Relaxed structures: Pt4AuCu

Films of Pt4AuCu with (110) faces were cut to different thicknesses. Each has the bulk's composition, and bare surfaces. The in-plane lattice was held at the bulk's, and all atoms relaxed.

Pt4AuCu (P4/mmm), relaxed in r2SCAN+SOC:
{"group": "P4/mmm", "cell": {"a": 2.771, "c": 11.738}, "sites": [["Au", "1d", 0.5, 0.5, 0.5], ["Cu", "1a", 0, 0, 0], ["Pt", "2g", 0, 0, 0.3201], ["Pt", "2h", 0.5, 0.5, 0.1506]]}

The (110) surface of Pt4AuCu (P4/mmm), 3.9 Å film, relaxed in r2SCAN:
12
Lattice="11.7407 0 0 0 3.92 0 0 0 14.9533" pbc="T T F"
Au 5.87 0 6.328
Pt 1.879 0 6.572
Pt 9.862 0 6.572
Cu 0 1.96 6.605
Pt 3.865 1.96 6.55
Pt 7.876 1.96 6.55
Cu 0 0 8.348
Pt 3.865 0 8.403
Pt 7.876 0 8.403
Pt 1.879 1.96 8.381
Pt 9.862 1.96 8.381
Au 5.87 1.96 8.626

The (110) surface of Pt4AuCu (P4/mmm), 3.9 Å film, relaxed in PBEsol:
12
Lattice="11.6 0 0 0 3.9069 0 0 0 14.9533" pbc="T T F"
Au 5.8 0 6.374
Pt 1.843 0 6.571
Pt 9.757 0 6.571
Cu 0 1.953 6.586
Pt 3.797 1.953 6.554
Pt 7.803 1.953 6.554
Cu 0 0 8.367
Pt 3.797 0 8.399
Pt 7.803 0 8.399
Pt 1.843 1.953 8.383
Pt 9.757 1.953 8.383
Au 5.8 1.953 8.58

The (110) surface of Pt4AuCu (P4/mmm), 3.9 Å film, relaxed in r2SCAN+SOC:
12
Lattice="11.736 0 0 0 3.919 0 0 0 14.9533" pbc="T T F"
Au 5.868 0 6.374
Pt 3.851 1.959 6.538
Pt 7.885 1.959 6.538
Pt 1.895 0 6.57
Pt 9.841 0 6.57
Cu 0 1.959 6.621
Cu 0 0 8.333
Pt 3.851 0 8.415
Pt 7.885 0 8.415
Pt 1.895 1.959 8.383
Pt 9.841 1.959 8.383
Au 5.868 1.959 8.579

The (110) surface of Pt4AuCu (P4/mmm), 5.9 Å film, relaxed in r2SCAN:
18
Lattice="11.7407 0 0 0 3.92 0 0 0 16.9066" pbc="T T F"
Au 5.87 0 6.288
Cu 0 1.96 6.507
Pt 1.812 0 6.608
Pt 9.929 0 6.608
Pt 3.805 1.96 6.586
Pt 7.936 1.96 6.586
Cu 0 0 8.453
Pt 3.865 0 8.453
Pt 7.876 0 8.453
Pt 1.748 1.96 8.453
Au 5.87 1.96 8.453
Pt 9.993 1.96 8.453
Pt 1.812 0 10.298
Pt 9.929 0 10.298
Pt 3.805 1.96 10.32
Pt 7.936 1.96 10.32
Cu 0 1.96 10.399
Au 5.87 0 10.619

The (110) surface of Pt4AuCu (P4/mmm), 5.9 Å film, relaxed in PBEsol:
18
Lattice="11.6 0 0 0 3.9069 0 0 0 16.9066" pbc="T T F"
Au 5.8 0 6.312
Cu 0 1.953 6.509
Pt 1.797 0 6.609
Pt 9.803 0 6.609
Pt 3.759 1.953 6.591
Pt 7.841 1.953 6.591
Cu 0 0 8.453
Pt 3.818 0 8.453
Pt 7.782 0 8.453
Pt 1.735 1.953 8.453
Au 5.8 1.953 8.453
Pt 9.864 1.953 8.453
Pt 1.797 0 10.297
Pt 9.803 0 10.297
Pt 3.759 1.953 10.316
Pt 7.841 1.953 10.316
Cu 0 1.953 10.398
Au 5.8 0 10.594

The (110) surface of Pt4AuCu (P4/mmm), 5.9 Å film, relaxed in r2SCAN+SOC:
18
Lattice="11.736 0 0 0 3.919 0 0 0 16.9066" pbc="T T F"
Au 5.868 0 6.309
Cu 0 1.959 6.541
Pt 1.825 0 6.604
Pt 9.911 0 6.604
Pt 3.807 1.959 6.573
Pt 7.929 1.959 6.573
Cu 0 0 8.453
Pt 3.861 0 8.453
Pt 7.875 0 8.453
Pt 1.775 1.959 8.453
Au 5.868 1.959 8.453
Pt 9.961 1.959 8.453
Pt 1.825 0 10.302
Pt 9.911 0 10.302
Pt 3.807 1.959 10.333
Pt 7.929 1.959 10.333
Cu 0 1.959 10.366
Au 5.868 0 10.597

The (110) surface of Pt4AuCu (P4/mmm), 7.8 Å film, relaxed in r2SCAN:
24
Lattice="11.7407 0 0 0 3.92 0 0 0 18.8598" pbc="T T F"
Au 5.87 0 6.309
Pt 1.792 0 6.613
Pt 9.949 0 6.613
Cu 0 1.96 6.571
Pt 3.777 1.96 6.556
Pt 7.964 1.96 6.556
Au 5.87 1.96 8.397
Cu 0 0 8.478
Pt 3.827 0 8.46
Pt 7.914 0 8.46
Pt 1.787 1.96 8.481
Pt 9.953 1.96 8.481
Pt 1.787 0 10.379
Pt 9.953 0 10.379
Cu 0 1.96 10.382
Pt 3.827 1.96 10.4
Pt 7.914 1.96 10.4
Au 5.87 0 10.463
Pt 1.792 1.96 12.247
Pt 9.949 1.96 12.247
Cu 0 0 12.288
Pt 3.777 0 12.304
Pt 7.964 0 12.304
Au 5.87 1.96 12.551

The (110) surface of Pt4AuCu (P4/mmm), 7.8 Å film, relaxed in PBEsol:
24
Lattice="11.6 0 0 0 3.9069 0 0 0 18.8598" pbc="T T F"
Au 5.8 0 6.336
Pt 1.776 0 6.619
Pt 9.824 0 6.619
Cu 0 1.953 6.58
Pt 3.736 1.953 6.563
Pt 7.864 1.953 6.563
Au 5.8 1.953 8.406
Cu 0 0 8.484
Pt 3.783 0 8.458
Pt 7.817 0 8.458
Pt 1.778 1.953 8.481
Pt 9.822 1.953 8.481
Pt 1.778 0 10.379
Pt 9.822 0 10.379
Cu 0 1.953 10.375
Pt 3.783 1.953 10.402
Pt 7.817 1.953 10.402
Au 5.8 0 10.453
Pt 1.776 1.953 12.241
Pt 9.824 1.953 12.241
Cu 0 0 12.28
Pt 3.736 0 12.297
Pt 7.864 0 12.297
Au 5.8 1.953 12.524

The (110) surface of Pt4AuCu (P4/mmm), 7.8 Å film, relaxed in r2SCAN+SOC:
24
Lattice="11.736 0 0 0 3.919 0 0 0 18.8598" pbc="T T F"
Au 5.868 0 6.331
Pt 3.777 1.959 6.547
Pt 7.959 1.959 6.547
Pt 1.795 0 6.611
Pt 9.941 0 6.611
Cu 0 1.959 6.597
Au 5.868 1.959 8.4
Cu 0 0 8.486
Pt 3.826 0 8.45
Pt 7.91 0 8.45
Pt 1.806 1.959 8.478
Pt 9.93 1.959 8.478
Pt 1.806 0 10.382
Pt 9.93 0 10.382
Cu 0 1.959 10.374
Pt 3.826 1.959 10.41
Pt 7.91 1.959 10.41
Au 5.868 0 10.459
Pt 1.795 1.959 12.248
Pt 9.941 1.959 12.248
Cu 0 0 12.263
Pt 3.777 0 12.313
Pt 7.959 0 12.313
Au 5.868 1.959 12.529

The (110) surface of Pt4AuCu (P4/mmm), 9.8 Å film, relaxed in r2SCAN:
30
Lattice="11.7407 0 0 0 3.92 0 0 0 20.8131" pbc="T T F"
Au 5.87 0 6.296
Pt 3.748 1.96 6.537
Pt 7.992 1.96 6.537
Pt 1.774 0 6.612
Pt 9.967 0 6.612
Cu 0 1.96 6.585
Pt 3.817 0 8.443
Pt 7.923 0 8.443
Au 5.87 1.96 8.374
Cu 0 0 8.518
Pt 1.78 1.96 8.497
Pt 9.961 1.96 8.497
Pt 1.813 0 10.407
Au 5.87 0 10.407
Pt 9.928 0 10.407
Cu 0 1.96 10.407
Pt 3.801 1.96 10.407
Pt 7.939 1.96 10.407
Cu 0 0 12.295
Pt 1.78 1.96 12.316
Pt 9.961 1.96 12.316
Pt 3.817 0 12.371
Pt 7.923 0 12.371
Au 5.87 1.96 12.439
Pt 1.774 0 14.201
Pt 9.967 0 14.201
Cu 0 1.96 14.228
Pt 3.748 1.96 14.276
Pt 7.992 1.96 14.276
Au 5.87 0 14.517

The (110) surface of Pt4AuCu (P4/mmm), 9.8 Å film, relaxed in PBEsol:
30
Lattice="11.6 0 0 0 3.9069 0 0 0 20.8131" pbc="T T F"
Au 5.8 0 6.329
Pt 1.76 0 6.621
Pt 9.84 0 6.621
Cu 0 1.953 6.592
Pt 3.712 1.953 6.552
Pt 7.888 1.953 6.552
Pt 3.774 0 8.448
Pt 7.826 0 8.448
Au 5.8 1.953 8.39
Cu 0 0 8.521
Pt 1.768 1.953 8.5
Pt 9.832 1.953 8.5
Pt 1.796 0 10.407
Au 5.8 0 10.407
Pt 9.804 0 10.407
Cu 0 1.953 10.407
Pt 3.762 1.953 10.407
Pt 7.838 1.953 10.407
Cu 0 0 12.292
Pt 1.768 1.953 12.313
Pt 9.832 1.953 12.313
Pt 3.774 0 12.365
Pt 7.826 0 12.365
Au 5.8 1.953 12.424
Pt 1.76 0 14.192
Pt 9.84 0 14.192
Cu 0 1.953 14.221
Pt 3.712 1.953 14.261
Pt 7.888 1.953 14.261
Au 5.8 0 14.484

The (110) surface of Pt4AuCu (P4/mmm), 9.8 Å film, relaxed in r2SCAN+SOC:
30
Lattice="11.736 0 0 0 3.919 0 0 0 20.8131" pbc="T T F"
Au 5.868 0 6.316
Pt 3.75 1.959 6.533
Pt 7.986 1.959 6.533
Pt 1.775 0 6.61
Pt 9.961 0 6.61
Cu 0 1.959 6.592
Pt 3.813 0 8.434
Pt 7.923 0 8.434
Au 5.868 1.959 8.376
Cu 0 0 8.52
Pt 1.792 1.959 8.49
Pt 9.944 1.959 8.49
Pt 1.822 0 10.407
Au 5.868 0 10.407
Pt 9.914 0 10.407
Cu 0 1.959 10.407
Pt 3.807 1.959 10.407
Pt 7.929 1.959 10.407
Cu 0 0 12.293
Pt 1.792 1.959 12.323
Pt 9.944 1.959 12.323
Pt 3.813 0 12.379
Pt 7.923 0 12.379
Au 5.868 1.959 12.437
Pt 1.775 0 14.203
Pt 9.961 0 14.203
Cu 0 1.959 14.221
Pt 3.75 1.959 14.28
Pt 7.986 1.959 14.28
Au 5.868 0 14.497
